Crystal record: CrFeHfSn2 (P21/c)

The starting structure is that of Fe2HfSi2 (Pbcm), with the Fe on one of its sites replaced by Cr, and Si replaced by Sn.

VASP relaxed the atoms and the lattice in PBE, with PBE PAW potentials (Cr_pv, Fe_pv, Sn_d, Hf_pv), a 520 eV cutoff, Gaussian smearing of 0.1 eV and 3×4×5 k-points along the computed cell's own vectors. The spins are collinear and spin–orbit coupling is left out, so no moment has an orbital part. An atom's moment is the part within a sphere round it, so the atoms' moments needn't add up to the cell's. In a test, such moments on V to Ni lay typically 0.2 to 0.4 μB from measured ordered moments. In a test, a search of spin orders like the one below ended with antiparallel spins for three in four known antiferromagnets, and with parallel ones for seven in eight ferromagnets.

Computing times, on virtual CPUs of a shared Intel Xeon server
Method | k-points | Work | Runs | Total CPU time
PBE (VASP) | 3×4×5 | 1 cell of 20 atoms, relaxed | 20 | 30 h
A total includes any relaxation, mostly from another method's geometry, and further runs for band edges, spin states, other properties or references, whose cells and meshes can differ.

The PBE formation energy is against the pure elements, each relaxed by the same method, and has no fitted corrections. In a test on known compounds, such values lay typically 0.05 eV per atom from measured enthalpies, and over 0.18 in one case of ten.

The crystal is monoclinic (P21/c). Its 20-atom cell in JSON:
{"lattice_angstrom": [[8.449, 0.0, 0.0692], [0.0, 7.5244, 0.0], [0.0448, 0.0, 5.6768]], "species": ["Cr", "Cr", "Cr", "Cr", "Fe", "Fe", "Fe", "Fe", "Sn", "Sn", "Sn", "Sn", "Sn", "Sn", "Sn", "Sn", "Hf", "Hf", "Hf", "Hf"], "fractional": [[0.349, 0.7557, 0.0143], [0.651, 0.2557, 0.4857], [0.651, 0.2443, 0.9857], [0.349, 0.7443, 0.5143], [0.8699, 0.5126, 0.6831], [0.1301, 0.4874, 0.3169], [0.1301, 0.0126, 0.8169], [0.8699, 0.9874, 0.1831], [0.5773, 0.5649, 0.7574], [0.4227, 0.4351, 0.2426], [0.4227, 0.0649, 0.7426], [0.5773, 0.9351, 0.2574], [0.0355, 0.7113, 0.9785], [0.9645, 0.2113, 0.5215], [0.9645, 0.2887, 0.0215], [0.0355, 0.7887, 0.4785], [0.7597, 0.9087, 0.7646], [0.2403, 0.0913, 0.2354], [0.2403, 0.4087, 0.7354], [0.7597, 0.5913, 0.2646]]}

Spin moments in μB, in the same order of atoms:
PBE: 2.64 2.64 −2.64 −2.64 1.12 −1.12 1.12 −1.12 0.00 0.00 0.00 0.00 −0.03 −0.03 0.03 0.03 0.04 −0.04 0.04 −0.04

Net spin moment of the 20-atom cell: PBE gives 0.00 μB
Formation energy: PBE gives 0.041 eV/atom
Volume: PBE gives 18.04 Å³ per atom

In PBE the state given has antiparallel spins that cancel, and no gap or one of under 0.1 eV. Its spins started with sizes of 3 μB on Cr and 3 μB on Fe. The crystal was first relaxed from a start with parallel spins, and two other patterns of signs were then tried at that geometry. The lower lay 39 meV per atom of Cr or Fe below the first state, so it was relaxed in its turn and is the one given. The first had parallel spins, with a net moment of 14.24 μB for this cell. An order that wasn't tried may lie lower. The relaxation kept the symmetry of the atoms and their starting spins. Any distortions of under 0.02 Å were then averaged out. The crystal started in the space group Pbcm and ended in P21/c. That change may belong to this one state at 0 K, and need not be seen in a sample.

As the formation energy is positive, the crystal is unstable against its elements in this method.